Relaxed structures: ScVO4

In ScVO4, one V atom in 10 was replaced by Sn or Hf. All runs used one cell of 60 atoms, in which the atoms and the lattice relaxed.

Sn substituting for V in ScVO4 (I41/a), 1 in 10, spin-polarized, relaxed in r2SCAN:
{"group": "I-4", "cell": {"a": 10.913, "c": 10.61}, "sites": [["O", "8g", 0.0144, 0.8715, 0.1695], ["O", "8g", 0.0179, 0.3715, 0.0848], ["O", "8g", 0.0254, 0.3164, 0.3338], ["O", "8g", 0.0256, 0.8218, 0.9187], ["O", "8g", 0.0745, 0.8849, 0.4184], ["O", "8g", 0.0783, 0.3378, 0.5896], ["O", "8g", 0.0798, 0.3651, 0.8415], ["O", "8g", 0.0845, 0.8288, 0.6663], ["O", "8g", 0.2098, 0.7626, 0.0781], ["O", "8g", 0.2177, 0.2707, 0.1686], ["Sc", "2a", 0, 0, 0], ["Sc", "2c", 0, 0.5, 0.25], ["Sc", "8g", 0.1007, 0.1963, 0.7523], ["Sc", "8g", 0.1046, 0.7006, 0.5009], ["Sn", "2d", 0, 0.5, 0.75], ["V", "2b", 0, 0, 0.5], ["V", "8g", 0.0933, 0.6974, 0.9941], ["V", "8g", 0.1, 0.2018, 0.2521]]}

Sn substituting for V in ScVO4 (I41/a), 1 in 10, spin-polarized, relaxed in PBEsol:
{"group": "I-4", "cell": {"a": 10.879, "c": 10.545}, "sites": [["O", "8g", 0.0146, 0.8718, 0.1691], ["O", "8g", 0.018, 0.3715, 0.0862], ["O", "8g", 0.0249, 0.3168, 0.3349], ["O", "8g", 0.0254, 0.8228, 0.918], ["O", "8g", 0.0749, 0.8847, 0.4177], ["O", "8g", 0.0776, 0.3373, 0.5906], ["O", "8g", 0.0785, 0.3641, 0.8437], ["O", "8g", 0.0844, 0.8283, 0.6654], ["O", "8g", 0.2097, 0.7627, 0.0779], ["O", "8g", 0.2182, 0.2711, 0.1686], ["Sc", "2a", 0, 0, 0], ["Sc", "2c", 0, 0.5, 0.25], ["Sc", "8g", 0.1003, 0.196, 0.7526], ["Sc", "8g", 0.1048, 0.7006, 0.5004], ["Sn", "2d", 0, 0.5, 0.75], ["V", "2b", 0, 0, 0.5], ["V", "8g", 0.0926, 0.697, 0.9932], ["V", "8g", 0.1, 0.2019, 0.2525]]}

Sn substituting for V in ScVO4 (I41/a), 1 in 10, spin-polarized, relaxed in r2SCAN+rVV10:
{"group": "I-4", "cell": {"a": 10.888, "c": 10.564}, "sites": [["O", "8g", 0.0145, 0.8715, 0.1691], ["O", "8g", 0.0181, 0.3713, 0.0854], ["O", "8g", 0.0254, 0.3167, 0.3343], ["O", "8g", 0.0258, 0.8221, 0.9183], ["O", "8g", 0.0745, 0.8847, 0.418], ["O", "8g", 0.0779, 0.3378, 0.59], ["O", "8g", 0.079, 0.3648, 0.8422], ["O", "8g", 0.0843, 0.8287, 0.6659], ["O", "8g", 0.2099, 0.7624, 0.0786], ["O", "8g", 0.218, 0.2705, 0.1682], ["Sc", "2a", 0, 0, 0], ["Sc", "2c", 0, 0.5, 0.25], ["Sc", "8g", 0.1005, 0.1962, 0.7523], ["Sc", "8g", 0.1046, 0.7007, 0.5008], ["Sn", "2d", 0, 0.5, 0.75], ["V", "2b", 0, 0, 0.5], ["V", "8g", 0.0932, 0.6973, 0.9939], ["V", "8g", 0.1001, 0.2018, 0.2522]]}

Hf substituting for V in ScVO4 (I41/a), 1 in 10, spin-polarized, relaxed in r2SCAN:
{"group": "I-4", "cell": {"a": 10.921, "c": 10.599}, "sites": [["Hf", "2d", 0, 0.5, 0.75], ["O", "8g", 0.014, 0.8714, 0.1695], ["O", "8g", 0.0187, 0.3718, 0.085], ["O", "8g", 0.0244, 0.8218, 0.9188], ["O", "8g", 0.025, 0.3162, 0.3343], ["O", "8g", 0.0755, 0.8853, 0.4187], ["O", "8g", 0.0761, 0.3431, 0.5933], ["O", "8g", 0.0819, 0.3635, 0.8419], ["O", "8g", 0.0846, 0.8287, 0.6662], ["O", "8g", 0.2083, 0.7595, 0.0766], ["O", "8g", 0.2182, 0.2701, 0.1688], ["Sc", "2a", 0, 0, 0], ["Sc", "2c", 0, 0.5, 0.25], ["Sc", "8g", 0.1011, 0.1959, 0.7529], ["Sc", "8g", 0.1059, 0.7011, 0.501], ["V", "2b", 0, 0, 0.5], ["V", "8g", 0.0916, 0.6964, 0.9927], ["V", "8g", 0.1, 0.2019, 0.2525]]}

Hf substituting for V in ScVO4 (I41/a), 1 in 10, spin-polarized, relaxed in PBEsol:
{"group": "I-4", "cell": {"a": 10.885, "c": 10.529}, "sites": [["Hf", "2d", 0, 0.5, 0.75], ["O", "8g", 0.0142, 0.8717, 0.1692], ["O", "8g", 0.0187, 0.3718, 0.0862], ["O", "8g", 0.0241, 0.8226, 0.918], ["O", "8g", 0.0244, 0.3166, 0.3353], ["O", "8g", 0.0755, 0.3426, 0.5943], ["O", "8g", 0.0757, 0.8851, 0.4179], ["O", "8g", 0.0811, 0.3631, 0.8434], ["O", "8g", 0.0843, 0.8282, 0.6653], ["O", "8g", 0.2082, 0.7595, 0.0769], ["O", "8g", 0.2186, 0.2702, 0.1685], ["Sc", "2a", 0, 0, 0], ["Sc", "2c", 0, 0.5, 0.25], ["Sc", "8g", 0.1009, 0.196, 0.7532], ["Sc", "8g", 0.1061, 0.7009, 0.5007], ["V", "2b", 0, 0, 0.5], ["V", "8g", 0.0911, 0.6961, 0.9919], ["V", "8g", 0.0999, 0.2019, 0.2529]]}

Hf substituting for V in ScVO4 (I41/a), 1 in 10, spin-polarized, relaxed in r2SCAN+rVV10:
{"group": "I-4", "cell": {"a": 10.895, "c": 10.552}, "sites": [["Hf", "2d", 0, 0.5, 0.75], ["O", "8g", 0.0141, 0.8714, 0.1692], ["O", "8g", 0.0187, 0.3716, 0.0856], ["O", "8g", 0.0246, 0.8221, 0.9184], ["O", "8g", 0.0249, 0.3164, 0.3347], ["O", "8g", 0.0754, 0.885, 0.4183], ["O", "8g", 0.0758, 0.3428, 0.5935], ["O", "8g", 0.0813, 0.3633, 0.8426], ["O", "8g", 0.0842, 0.8286, 0.6659], ["O", "8g", 0.2085, 0.7594, 0.0775], ["O", "8g", 0.2185, 0.2697, 0.1682], ["Sc", "2a", 0, 0, 0], ["Sc", "2c", 0, 0.5, 0.25], ["Sc", "8g", 0.1011, 0.1959, 0.7528], ["Sc", "8g", 0.1058, 0.7011, 0.5008], ["V", "2b", 0, 0, 0.5], ["V", "8g", 0.0917, 0.6963, 0.9927], ["V", "8g", 0.1001, 0.2019, 0.2526]]}
